Relaxed structures from a DFT study of Cu on Al's site in AlSb (F-43m)

They can include metastable forms, forms that only their symmetry keeps from distorting, and reference structures, such as a clean host or a free molecule. Many lattices were held, and may come from another functional.

A supercell with the defect (31 Al, 1 Cu and 32 Sb atoms, charge -2), relaxed in r2SCAN:
64
Lattice="0 12.3673 0 -12.3673 0 0 0 0 12.3673" pbc="T T T"
Al -6.185 0.002 -0.001
Al -6.183 6.181 0.001
Al 0.001 6.185 -0.001
Al -9.313 3.058 0.054
Al -3.056 9.312 0.053
Sb -10.896 1.468 1.465
Sb -4.616 1.542 1.538
Sb -7.73 4.637 1.544
Sb -1.541 4.614 1.539
Sb -4.637 7.728 1.542
Sb -10.826 7.752 1.545
Sb -7.751 10.824 1.538
Sb -1.473 10.894 1.469
Al -9.317 0.047 3.049
Al -12.312 3.052 3.05
Al -6.18 3.078 3.082
Al -9.284 6.19 3.083
Al -3.082 6.175 3.08
Al -6.189 9.284 3.081
Al -0.058 9.311 3.054
Al -3.055 12.314 3.051
Sb -7.732 1.531 4.632
Sb -1.54 1.54 4.613
Sb -10.824 4.634 4.635
Sb -4.636 4.633 4.635
Sb -7.731 7.734 4.637
Sb -1.544 7.727 4.637
Sb -10.829 10.821 4.615
Sb -4.637 10.824 4.636
Al -12.366 0 6.182
Al -9.282 3.079 6.184
Al -3.08 3.081 6.176
Al -12.365 6.182 6.182
Al -6.179 6.187 6.186
Al -9.283 9.288 6.181
Al -3.082 9.286 6.188
Al -6.183 12.365 6.183
Sb -4.637 1.542 7.727
Sb -7.731 4.635 7.73
Sb -1.544 4.639 7.729
Sb -10.823 7.729 7.729
Sb -4.638 7.743 7.739
Sb -7.734 10.835 7.736
Sb -1.541 10.826 7.75
Sb -10.828 1.546 7.75
Al -3.057 0.051 9.309
Al -6.187 3.083 9.282
Al -0.056 3.057 9.311
Al -9.283 6.179 9.285
Al -3.083 6.193 9.284
Al -12.313 9.312 9.31
Al -6.187 9.29 9.291
Al -9.316 12.323 9.316
Sb -7.75 1.548 10.828
Sb -10.826 4.616 10.825
Sb -4.636 4.638 10.823
Sb -7.734 7.729 10.833
Sb -1.541 7.753 10.825
Sb -4.618 10.828 10.828
Sb -1.473 1.469 10.89
Sb -10.896 10.896 10.893
Al -3.053 3.053 12.309
Al -9.317 9.314 12.315
Cu -0.002 12.365 12.363

A supercell with the defect (107 Al, 1 Cu and 108 Sb atoms, charge -2), relaxed in r2SCAN:
216
Lattice="0 18.5509 0 -18.5509 0 0 0 0 18.5509" pbc="T T T"
Al -12.397 0.001 0.004
Al -9.277 3.087 0
Al -12.37 6.18 0.008
Al -9.275 9.277 0.001
Al -3.087 9.285 0.003
Al -6.181 12.381 0.012
Al -0.001 12.4 0.002
Al -3.049 15.509 0.049
Al -15.503 3.054 0.062
Sb -17.081 1.467 1.471
Sb -10.83 1.541 1.543
Sb -4.609 1.543 1.531
Sb -13.913 4.636 1.544
Sb -7.727 4.634 1.545
Sb -1.542 4.608 1.54
Sb -17.009 7.717 1.539
Sb -10.82 7.731 1.547
Sb -4.635 7.728 1.544
Sb -13.916 10.82 1.544
Sb -7.729 10.822 1.547
Sb -1.542 10.837 1.548
Sb -17.007 13.944 1.544
Sb -10.823 13.914 1.546
Sb -4.631 13.928 1.54
Sb -13.944 17.006 1.542
Sb -7.718 17.007 1.534
Sb -1.467 17.087 1.464
Al -15.499 0.053 3.05
Al -18.491 3.053 3.049
Al -0.054 15.506 3.045
Al -3.047 18.503 3.043
Al -12.375 3.089 3.094
Al -6.168 3.07 3.068
Al -15.457 6.177 3.093
Al -9.274 6.18 3.089
Al -3.079 6.162 3.071
Al -12.369 9.277 3.091
Al -6.18 9.274 3.089
Al 0 9.273 3.084
Al -15.478 12.377 3.072
Al -9.274 12.372 3.091
Al -3.092 12.385 3.095
Al -12.39 15.466 3.072
Al -6.17 15.469 3.092
Al -9.277 18.542 3.079
Sb -13.911 1.53 4.636
Sb -7.728 1.537 4.624
Sb -1.537 1.543 4.606
Sb -17.006 4.634 4.637
Sb -10.821 4.636 4.637
Sb -4.632 4.623 4.624
Sb -13.913 7.731 4.639
Sb -7.728 7.727 4.637
Sb -1.544 7.716 4.628
Sb -17.007 10.821 4.635
Sb -10.82 10.823 4.638
Sb -4.635 10.821 4.636
Sb -13.922 13.906 4.627
Sb -7.723 13.918 4.634
Sb -1.536 13.925 4.635
Sb -17.007 17.005 4.607
Sb -10.827 16.994 4.626
Sb -4.631 17.024 4.635
Al -18.547 -0.001 6.153
Al -15.454 3.087 6.175
Al -9.275 3.081 6.173
Al -3.075 3.073 6.162
Al -18.545 6.176 6.181
Al -12.369 6.181 6.184
Al -6.177 6.169 6.171
Al -15.462 9.276 6.182
Al -9.275 9.274 6.183
Al -3.085 9.269 6.174
Al -12.373 12.37 6.179
Al -6.18 12.369 6.181
Al -0.006 12.372 6.179
Al -15.475 15.465 6.161
Al -9.276 15.459 6.177
Al -3.092 15.465 6.174
Al -12.367 18.546 6.179
Al -6.182 18.548 6.18
Sb -17.001 1.534 7.721
Sb -10.822 1.542 7.729
Sb -4.633 1.545 7.725
Sb -13.914 4.635 7.732
Sb -7.728 4.626 7.72
Sb -1.542 4.623 7.725
Sb -17.006 7.728 7.732
Sb -10.822 7.728 7.732
Sb -4.632 7.718 7.719
Sb -13.913 10.82 7.732
Sb -7.727 10.82 7.729
Sb -1.546 10.82 7.729
Sb -17.005 13.914 7.728
Sb -10.821 13.912 7.727
Sb -4.635 13.915 7.728
Sb -13.917 16.993 7.721
Sb -7.731 17.005 7.729
Sb -1.539 17.011 7.719
Al -9.276 -0.001 9.275
Al -3.084 0 9.273
Al -18.547 3.077 9.276
Al -12.372 3.086 9.279
Al -6.178 3.089 9.273
Al -15.467 6.174 9.282
Al -9.272 6.176 9.271
Al -3.084 6.175 9.271
Al -12.374 9.269 9.282
Al -6.175 9.27 9.269
Al -0.001 9.276 9.275
Al -15.461 12.37 9.276
Al -9.275 12.366 9.275
Al -3.086 12.374 9.277
Al -18.546 15.47 9.275
Al -12.369 15.459 9.273
Al -6.181 15.46 9.275
Al -15.458 18.545 9.276
Sb -13.919 1.545 10.832
Sb -7.733 1.547 10.82
Sb -1.543 1.539 10.833
Sb -17.01 4.628 10.833
Sb -10.823 4.636 10.822
Sb -4.637 4.639 10.821
Sb -13.922 7.721 10.832
Sb -7.728 7.728 10.818
Sb -1.547 7.731 10.82
Sb -17.006 10.82 10.822
Sb -10.822 10.819 10.822
Sb -4.636 10.824 10.82
Sb -13.913 13.914 10.823
Sb -7.729 13.913 10.822
Sb -1.546 13.927 10.826
Sb -17.004 17.009 10.835
Sb -10.822 17.006 10.821
Sb -4.636 17.005 10.821
Al -6.185 0.002 12.365
Al 0 -0.001 12.396
Al -15.478 3.073 12.392
Al -9.278 3.091 12.372
Al -3.094 3.092 12.374
Al -12.376 6.172 12.378
Al -6.178 6.189 12.371
Al -0.009 6.183 12.373
Al -15.468 9.272 12.377
Al -9.274 9.274 12.367
Al -3.086 9.285 12.371
Al -18.545 12.377 12.367
Al -12.368 12.368 12.37
Al -6.177 12.375 12.373
Al -15.452 15.463 12.38
Al -9.276 15.461 12.37
Al -3.079 15.48 12.384
Al -12.368 18.549 12.375
Sb -17.015 1.541 13.948
Sb -4.639 1.534 13.908
Sb -10.831 1.555 13.924
Sb -13.926 4.631 13.927
Sb -7.728 4.639 13.913
Sb -1.546 4.639 13.916
Sb -17.016 7.73 13.927
Sb -10.822 7.726 13.913
Sb -4.638 7.745 13.917
Sb -13.914 10.819 13.916
Sb -7.729 10.824 13.913
Sb -1.548 10.839 13.919
Sb -17.005 13.915 13.915
Sb -10.823 13.916 13.916
Sb -4.638 13.928 13.918
Sb -13.915 17.019 13.924
Sb -7.732 17.007 13.916
Sb -1.541 17.007 13.943
Al -9.28 0.003 15.464
Al -3.052 0.056 15.493
Al -12.391 3.08 15.484
Al -6.175 3.091 15.454
Al -0.062 3.052 15.501
Al -15.484 6.166 15.477
Al -9.276 6.182 15.461
Al -3.095 6.184 15.457
Al -12.372 9.269 15.462
Al -6.18 9.288 15.468
Al -0.006 9.289 15.469
Al -15.454 12.378 15.461
Al -9.275 12.371 15.46
Al -3.081 12.397 15.475
Al -18.492 15.499 15.498
Al -12.375 15.462 15.463
Al -6.173 15.478 15.474
Al -15.503 18.5 15.508
Sb -13.946 1.546 17.019
Sb -7.726 1.546 17.004
Sb -17.013 4.607 17.011
Sb -10.824 4.637 17.007
Sb -4.638 4.638 17.006
Sb -13.919 7.718 17.005
Sb -7.73 7.733 17.006
Sb -1.547 7.73 17.009
Sb -17.008 10.837 17.013
Sb -10.821 10.817 17.004
Sb -4.635 10.839 17.011
Sb -13.912 13.916 17.018
Sb -7.729 13.916 17.005
Sb -1.541 13.946 17.008
Sb -10.831 17.013 17.013
Sb -4.611 17.011 17.001
Sb -1.475 1.467 17.077
Sb -17.082 17.078 17.082
Cu -18.549 0.004 18.545
Al -6.158 0.003 18.541
Al -3.051 3.054 18.488
Al -6.181 6.181 18.544
Al -0.005 6.16 18.547
Al -15.465 9.273 18.548
Al -12.368 12.367 18.547
Al -15.5 15.5 18.495
Al -9.277 15.465 18.549

A supercell with the defect (31 Al, 1 Cu and 32 Sb atoms, charge -2), relaxed in HSE06 with r2SCAN's correction to the forces for the k-mesh:
64
Lattice="0 12.3073 0 -12.3073 0 0 0 0 12.3073" pbc="T T T"
Al -6.154 0.001 0
Al -0.001 6.154 0
Al -9.264 3.044 0.051
Al -3.043 9.265 0.052
Sb -10.829 1.476 1.476
Sb -4.596 1.535 1.534
Sb -7.691 4.618 1.532
Sb -1.537 4.594 1.533
Sb -10.775 7.712 1.536
Sb -4.617 7.69 1.532
Sb -7.712 10.772 1.535
Sb -1.477 10.828 1.479
Al -9.265 0.052 3.042
Al -12.256 3.041 3.039
Al -0.054 9.264 3.045
Al -3.043 12.255 3.041
Al -6.152 3.067 3.066
Al -3.069 6.148 3.065
Al -9.24 6.158 3.066
Al -6.159 9.239 3.065
Sb -7.692 1.532 4.616
Sb -1.536 1.535 4.594
Sb -10.775 4.614 4.612
Sb -4.615 4.612 4.611
Sb -7.698 7.696 4.612
Sb -1.537 7.688 4.616
Sb -10.775 10.774 4.596
Sb -4.618 10.773 4.613
Al -3.067 3.069 6.147
Al -6.152 0 6.152
Al -0.001 0.002 6.154
Al -9.241 3.067 6.155
Al -12.305 6.153 6.15
Al -6.155 6.155 6.154
Al -9.241 9.242 6.15
Al -3.069 9.24 6.156
Sb -10.773 1.536 7.711
Sb -4.614 1.532 7.689
Sb -7.698 4.611 7.695
Sb -1.532 4.617 7.689
Sb -10.775 7.691 7.69
Sb -4.613 7.698 7.697
Sb -7.69 10.775 7.691
Sb -1.536 10.772 7.711
Al -6.157 3.066 9.236
Al -9.24 6.151 9.24
Al -3.066 6.158 9.237
Al -6.151 9.242 9.242
Al -3.042 0.052 9.264
Al -0.052 3.044 9.264
Al -12.255 9.264 9.263
Al -9.264 12.257 9.264
Sb -7.711 1.536 10.773
Sb -1.476 1.476 10.83
Sb -10.773 4.597 10.773
Sb -4.615 4.615 10.769
Sb -7.692 7.692 10.775
Sb -1.536 7.712 10.772
Sb -10.829 10.828 10.829
Sb -4.596 10.774 10.774
Cu -12.304 -0.001 12.305
Al -3.043 3.042 12.252
Al -6.152 6.153 12.303
Al -9.265 9.264 12.256

A supercell with the defect (31 Al, 1 Cu and 32 Sb atoms, charge -2), relaxed in PBEsol with r2SCAN's correction to the forces for the k-mesh:
64
Lattice="0 12.3379 0 -12.3379 0 0 0 0 12.3379" pbc="T T T"
Al -6.169 0 0
Cu 0 0 0
Al -6.169 6.169 0
Al 0 6.169 0
Al -9.293 3.045 0.054
Al -3.044 9.293 0.054
Sb -10.88 1.458 1.458
Sb -4.604 1.538 1.538
Sb -7.714 4.624 1.535
Sb -1.538 4.604 1.538
Sb -10.8 7.734 1.538
Sb -4.624 7.714 1.535
Sb -7.734 10.8 1.538
Sb -1.458 10.88 1.458
Al -9.293 0.054 3.044
Al -12.284 3.045 3.044
Al -0.054 9.293 3.044
Al -3.044 12.284 3.044
Al -6.165 3.074 3.074
Al -9.264 6.172 3.074
Al -3.074 6.166 3.074
Al -6.172 9.264 3.074
Sb -7.714 1.534 4.624
Sb -1.538 1.538 4.604
Sb -10.804 4.624 4.624
Sb -4.622 4.622 4.622
Sb -7.716 7.716 4.622
Sb -1.535 7.714 4.624
Sb -10.8 10.8 4.604
Sb -4.624 10.803 4.624
Al -6.169 0 6.169
Al 0 0 6.169
Al -9.264 3.074 6.172
Al -3.074 3.074 6.165
Al -6.169 6.169 6.169
Al 0 6.169 6.169
Al -9.264 9.264 6.165
Al -3.074 9.264 6.172
Sb -10.8 1.538 7.734
Sb -4.624 1.534 7.714
Sb -7.716 4.622 7.716
Sb -1.535 4.624 7.714
Sb -10.804 7.714 7.714
Sb -4.622 7.716 7.716
Sb -7.714 10.803 7.714
Sb -1.538 10.8 7.734
Al -3.044 0.054 9.293
Al -0.054 3.045 9.293
Al -6.172 3.074 9.264
Al -9.264 6.166 9.264
Al -3.074 6.172 9.264
Al -12.284 9.293 9.293
Al -6.165 9.264 9.264
Al -9.293 12.284 9.293
Sb -7.734 1.538 10.8
Sb -10.8 4.604 10.8
Sb -4.624 4.624 10.804
Sb -7.714 7.714 10.804
Sb -1.538 7.734 10.8
Sb -4.604 10.8 10.8
Sb -1.458 1.458 10.88
Sb -10.88 10.88 10.88
Al -3.044 3.045 12.284
Al -9.293 9.293 12.284
